Crystal record: SrAg2GaIn (Imm2)

This crystal was modelled from SrAg2GaSn (Imm2) by replacing Sn by In.

How was it computed?
Structure relaxed by r2SCAN in a DFT program. Relaxed separately: the hybrid HSE06.

Computing times, on virtual CPUs of a shared AMD EPYC server
Method | k-points | One run
r2SCAN | 8×8×8 | 96 s on 1 CPU
r2SCAN+D3(BJ) | 8×8×8 | 85 s on 1 CPU
HSE06 | 7×7×7 | 1.8 min on 6 CPUs
One run is the wall time to compute the 5-atom cell from scratch, at fixed geometry with those k-points, plus any analysis of its bands, orbitals and charges, which differs between methods.

The plasma energy is the unscreened one, from the bands' slopes on the Fermi surface, which was sampled on a fine grid of its own, and not on the k-mesh. It is not the plasmon's energy, which is shifted by transitions between bands. Among metals that have been measured, Drude fits to optical data mostly come within 10% of such values for simple and noble metals. They are up to about 40% lower for transition metals and their compounds, and lower still for strongly correlated ones. The mean over directions is a root mean square. The resistivity is only the part that phonons cause in a perfect, ordered crystal, by the Boltzmann equation with harmonic phonons and no thermal expansion. In tests, half of 74 compounds measured 1.1 to 2 times r2SCAN's value, or 1.2 to 2.1 times PBEsol's, in part from their defects. A quarter measured more, carbides often several times as much, and a few about a third less than was computed. The mean over directions is the inverse of the mean conductivity, and is near a polycrystal's value. HSE06 tends to make a metal's bands too wide and its moments too large, so a GGA is often nearer to measurement.

Where are the atoms?
The crystal is orthorhombic, Imm2 (No. 44), with a = 4.495 Å, b = 4.628 Å, c = 11.357 Å. Its sites are Ga 2a (0, 0, 0.3858); Sr 2a (0, 0, 0.9998); Ag 2a (0, 0, 0.6114), 2b (0, 1/2, 0.2688); In 2b (1/2, 0, 0.2493).

What does the calculation predict?
Property | r2SCAN | HSE06
Formation energy (eV/atom) | −0.342 | −0.311
Volume per atom (Å³) | 23.63 | 24.16
Resistivity from phonons at 300 K (mean over directions), in μΩ cm | 19.5 | n/a
Drude plasma energy (mean over directions), in eV | 5.21 | n/a

It has no band gap in r2SCAN. It has none in HSE06 either.

What is known of its stability?
At 0 K, r2SCAN finds no imaginary vibration in a supercell of 135 atoms.